Relaxed structures: RhPd3Ge4

One point defect at a time was put into RhPd3Ge4: Ge vacancy (site 2 of 4); Rh vacancy; Pd vacancy (site 3 of 3). The perfect cell has 32 atoms. Its lattice was held, and the atoms relaxed.

RhPd3Ge4 (Pm), relaxed in r2SCAN:
{"group": "Pm", "cell": {"a": 5.731, "b": 3.511, "c": 6.293, "beta": 90.2}, "sites": [["Ge", "1a", 0.1793, 0, 0.62], ["Ge", "1a", 0.6869, 0, 0.2622], ["Ge", "1b", 0.3003, 0.5, 0.1082], ["Ge", "1b", 0.8186, 0.5, 0.7721], ["Pd", "1a", 0.5021, 0, 0.8805], ["Pd", "1b", 0.4977, 0.5, 0.4965], ["Pd", "1b", 0.9954, 0.5, 0.3846], ["Rh", "1a", 0.9997, 0, 0.9994]]}

RhPd3Ge4 (Pm), relaxed in PBEsol:
{"group": "Pm", "cell": {"a": 5.706, "b": 3.49, "c": 6.242, "beta": 90.19}, "sites": [["Ge", "1a", 0.179, 0, 0.6188], ["Ge", "1a", 0.6856, 0, 0.2634], ["Ge", "1b", 0.3021, 0.5, 0.1077], ["Ge", "1b", 0.8187, 0.5, 0.7725], ["Pd", "1a", 0.504, 0, 0.8789], ["Pd", "1b", 0.4955, 0.5, 0.4986], ["Pd", "1b", 0.9937, 0.5, 0.3828], ["Rh", "1a", 0.0013, 0, 0.0007]]}

A neutral Ge vacancy (site 2 of 4) in RhPd3Ge4 (Pm), 32-atom cell, relaxed in r2SCAN (doubtful: the result may have an error that comes from the set-up or the analysis):
31
Lattice="-5.71 0 -6.2917 5.7513 0 -6.2934 5.7306 -7.0222 -0.0008" pbc="T T T"
Ge 1.765 -1.743 -11.861
Ge 4.007 -3.539 -10.932
Pd 5.712 -5.331 -10.152
Pd -0.019 -1.691 -10.151
Pd 2.895 -5.27 -9.477
Pd 2.888 -1.833 -9.482
Ge 1.053 -3.464 -8.694
Ge 4.803 -5.336 -7.768
Ge -0.928 -1.686 -7.767
Ge 4.704 -1.76 -7.732
Pd 2.903 -3.536 -7.029
Pd -2.832 0 -7.023
Pd 2.872 0 -7.04
Rh 0.016 -3.515 -6.307
Rh 5.746 -3.507 -6.308
Rh -5.691 0 -6.297
Rh -0.061 0 -6.234
Ge 7.424 -5.301 -5.669
Ge 1.694 -1.721 -5.668
Ge 1.744 -5.279 -5.568
Ge 3.947 0 -4.679
Ge 3.986 -3.484 -4.639
Ge -1.831 0 -4.572
Pd 5.731 -5.263 -3.854
Pd 0.001 -1.759 -3.853
Pd 2.867 -5.189 -3.189
Pd 2.875 -1.752 -3.185
Ge 1.032 -3.558 -2.401
Ge 1.044 0 -2.379
Ge 4.684 -5.262 -1.44
Pd 2.882 -3.486 -0.737

A neutral Ge vacancy (site 2 of 4) in RhPd3Ge4 (Pm), 32-atom cell, relaxed in PBEsol (doubtful: the result may have an error that comes from the set-up or the analysis):
31
Lattice="-5.6862 0 -6.2416 5.7267 0 -6.2426 5.7065 -6.9805 -0.0005" pbc="T T T"
Ge 1.764 -1.735 -11.766
Ge 3.983 -3.518 -10.831
Pd 5.683 -5.317 -10.073
Pd -0.024 -1.663 -10.073
Pd 2.869 -5.241 -9.386
Pd 2.859 -1.809 -9.391
Ge 1.046 -3.444 -8.634
Ge 4.782 -5.307 -7.703
Ge -0.924 -1.674 -7.702
Ge 4.678 -1.747 -7.668
Pd 2.903 -3.523 -6.985
Pd -2.808 0 -6.973
Pd 2.86 0 -7.014
Rh 0.025 -3.498 -6.247
Rh 5.732 -3.482 -6.247
Rh -5.659 0 -6.243
Rh -0.044 0 -6.178
Ge 7.41 -5.263 -5.627
Ge 1.703 -1.717 -5.626
Ge 1.744 -5.245 -5.524
Ge 3.963 -3.462 -4.589
Ge 3.913 0 -4.646
Ge -1.821 0 -4.528
Pd 5.698 -5.231 -3.836
Pd -0.009 -1.749 -3.835
Pd 2.839 -5.171 -3.149
Pd 2.848 -1.739 -3.144
Ge 1.026 -3.536 -2.392
Ge 1.038 0 -2.367
Ge 4.658 -5.233 -1.426
Pd 2.883 -3.458 -0.743

A neutral Rh vacancy in RhPd3Ge4 (Pm), 32-atom cell, relaxed in r2SCAN:
31
Lattice="-5.71 0 -6.2917 5.7513 0 -6.2934 5.7306 -7.0222 -0.0008" pbc="T T T"
Ge 1.755 -1.751 -11.924
Ge 3.966 -3.537 -10.938
Pd 5.737 -5.312 -10.174
Pd 0.006 -1.71 -10.174
Pd 2.882 -5.288 -9.451
Pd 2.882 -1.755 -9.456
Ge 1.059 -3.508 -8.697
Ge 1.058 0 -8.673
Ge 4.717 -5.238 -7.714
Ge -1.014 -1.785 -7.713
Ge 4.737 -1.635 -7.707
Pd 2.9 -3.49 -7.047
Pd -2.852 0 -7.003
Pd 2.916 0 -7.009
Rh 0.012 -3.605 -6.312
Rh 5.743 -3.417 -6.312
Rh 0.017 0 -6.324
Ge 1.734 -5.271 -5.632
Ge 7.461 -5.252 -5.604
Ge 1.731 -1.77 -5.604
Ge 4.007 0 -4.694
Ge 3.945 -3.485 -4.645
Ge -1.77 0 -4.646
Pd 5.706 -5.244 -3.905
Pd -0.025 -1.778 -3.905
Pd 2.861 -5.267 -3.163
Pd 2.862 -1.734 -3.158
Ge 1.038 -3.514 -2.405
Ge 1.002 0 -2.336
Ge 4.716 -5.387 -1.414
Pd 2.88 -3.532 -0.754

A neutral Rh vacancy in RhPd3Ge4 (Pm), 32-atom cell, relaxed in PBEsol:
31
Lattice="-5.6862 0 -6.2416 5.7267 0 -6.2426 5.7065 -6.9805 -0.0005" pbc="T T T"
Ge 1.747 -1.73 -11.836
Ge 3.937 -3.509 -10.84
Pd 5.703 -5.269 -10.102
Pd -0.003 -1.712 -10.101
Pd 2.863 -5.265 -9.367
Pd 2.857 -1.742 -9.364
Ge 1.056 -3.495 -8.632
Ge 1.045 0 -8.613
Ge 4.697 -5.208 -7.65
Ge -1.009 -1.772 -7.649
Ge 4.719 -1.625 -7.63
Pd 2.901 -3.472 -6.999
Pd -2.821 0 -6.962
Pd 2.9 0 -6.967
Rh 0.02 -3.572 -6.25
Rh 5.727 -3.409 -6.251
Rh 0.025 0 -6.261
Ge 1.727 -5.25 -5.593
Ge 7.439 -5.22 -5.562
Ge 1.732 -1.76 -5.561
Ge 4.001 0 -4.669
Ge 3.917 -3.472 -4.598
Ge -1.772 0 -4.598
Pd 5.672 -5.216 -3.88
Pd -0.035 -1.765 -3.88
Pd 2.837 -5.239 -3.122
Pd 2.842 -1.716 -3.125
Ge 1.035 -3.485 -2.39
Ge 1.005 0 -2.331
Ge 4.699 -5.356 -1.388
Pd 2.881 -3.509 -0.756

A neutral Pd vacancy (site 3 of 3) in RhPd3Ge4 (Pm), 32-atom cell, relaxed in r2SCAN (doubtful: the result may have an error that comes from the set-up or the analysis):
31
Lattice="-5.71 0 -6.2917 5.7513 0 -6.2934 5.7306 -7.0222 -0.0008" pbc="T T T"
Ge 1.693 -1.74 -11.932
Ge 3.975 -3.484 -10.926
Pd 0.002 -1.77 -10.164
Pd 5.752 -5.267 -10.126
Pd 2.87 -5.267 -9.49
Pd 2.896 -1.668 -9.476
Ge 6.818 -7.015 -8.701
Ge 1.061 -3.504 -8.678
Ge 4.673 -5.267 -7.756
Ge -0.968 -1.765 -7.698
Ge 4.763 -1.746 -7.699
Pd 2.911 -3.452 -7.074
Pd -2.82 -0.059 -7.073
Pd 2.913 -0.032 -7.029
Rh 0.021 -6.912 -6.295
Rh 5.756 -6.946 -6.298
Rh 0.021 -3.621 -6.295
Rh 5.756 -3.587 -6.298
Ge 7.514 -5.267 -5.604
Ge 1.673 -1.771 -5.64
Ge 1.825 -5.267 -5.512
Ge 3.922 -6.894 -4.633
Ge 3.922 -3.639 -4.633
Ge 3.955 -0.027 -4.633
Pd -0.019 -1.741 -3.871
Pd 5.698 -5.267 -3.85
Pd 2.875 -1.843 -3.184
Ge 1.066 -3.518 -2.408
Ge 1.041 -0.007 -2.385
Ge 4.583 -5.267 -1.531
Pd 2.892 -3.479 -0.736

A neutral Pd vacancy (site 3 of 3) in RhPd3Ge4 (Pm), 32-atom cell, relaxed in PBEsol (doubtful: the result may have an error that comes from the set-up or the analysis):
31
Lattice="-5.6862 0 -6.2416 5.7267 0 -6.2426 5.7065 -6.9805 -0.0005" pbc="T T T"
Ge 1.686 -1.721 -11.839
Ge 3.951 -3.465 -10.831
Pd 5.713 -5.235 -10.055
Pd -0.012 -1.759 -10.095
Pd 2.848 -5.235 -9.395
Pd 2.872 -1.67 -9.387
Ge 6.793 -6.966 -8.641
Ge 1.056 -3.484 -8.614
Ge 4.649 -5.235 -7.688
Ge -0.954 -1.751 -7.629
Ge 4.753 -1.739 -7.63
Pd 2.91 -3.429 -7.022
Pd -2.797 -0.061 -7.022
Pd 2.909 -0.05 -6.98
Rh 0.024 -6.852 -6.242
Rh 5.742 -6.897 -6.237
Rh 0.024 -3.619 -6.242
Rh 5.742 -3.574 -6.237
Ge 7.503 -5.235 -5.565
Ge 1.666 -1.769 -5.597
Ge 1.825 -5.235 -5.471
Ge 3.901 -6.857 -4.577
Ge 3.901 -3.613 -4.577
Ge 3.93 -0.025 -4.589
Pd -0.032 -1.731 -3.852
Pd 5.679 -5.235 -3.831
Pd 2.852 -1.82 -3.145
Ge 1.067 -3.504 -2.398
Ge 1.035 -0.006 -2.372
Ge 4.533 -5.235 -1.539
Pd 2.888 -3.44 -0.738
